Relaxed structures: CdMg3SeTe3

In CdMg3SeTe3, a fraction x of the Te atoms was replaced by S. Every composition used one cell of 8 atoms with 3 of these sites, and the atoms and the lattice relaxed.

CdMg3SeTe3 (Pmm2), relaxed in LDA (SIESTA):
{"group": "Pmm2", "cell": {"a": 4.46, "b": 8.953, "c": 6.262}, "sites": [["Cd", "1b", 0, 0.5, 0.5219], ["Mg", "1a", 0, 0, 0.4947], ["Mg", "2h", 0.5, 0.2644, 0.989], ["Se", "1d", 0.5, 0.5, 0.7537], ["Te", "1c", 0.5, 0, 0.7545], ["Te", "2g", 0, 0.2554, 0.2486]]}

CdMg3SeTe2S (Pmm2), relaxed in PBEsol (VASP):
{"group": "Pmm2", "cell": {"a": 4.356, "b": 8.717, "c": 6.078}, "sites": [["Cd", "1b", 0, 0.5, 0.5086], ["Mg", "1a", 0, 0, 0.5449], ["Mg", "2h", 0.5, 0.2401, 0.9704], ["S", "1c", 0.5, 0, 0.749], ["Se", "1d", 0.5, 0.5, 0.7611], ["Te", "2g", 0, 0.2391, 0.2478]]}

CdMg3SeTe2S (Pmm2), relaxed in LDA (SIESTA):
{"group": "Pmm2", "cell": {"a": 4.339, "b": 8.693, "c": 6.031}, "sites": [["Cd", "1b", 0, 0.5, 0.5078], ["Mg", "1a", 0, 0, 0.544], ["Mg", "2h", 0.5, 0.2411, 0.9714], ["S", "1c", 0.5, 0, 0.75], ["Se", "1d", 0.5, 0.5, 0.7589], ["Te", "2g", 0, 0.2397, 0.2483]]}
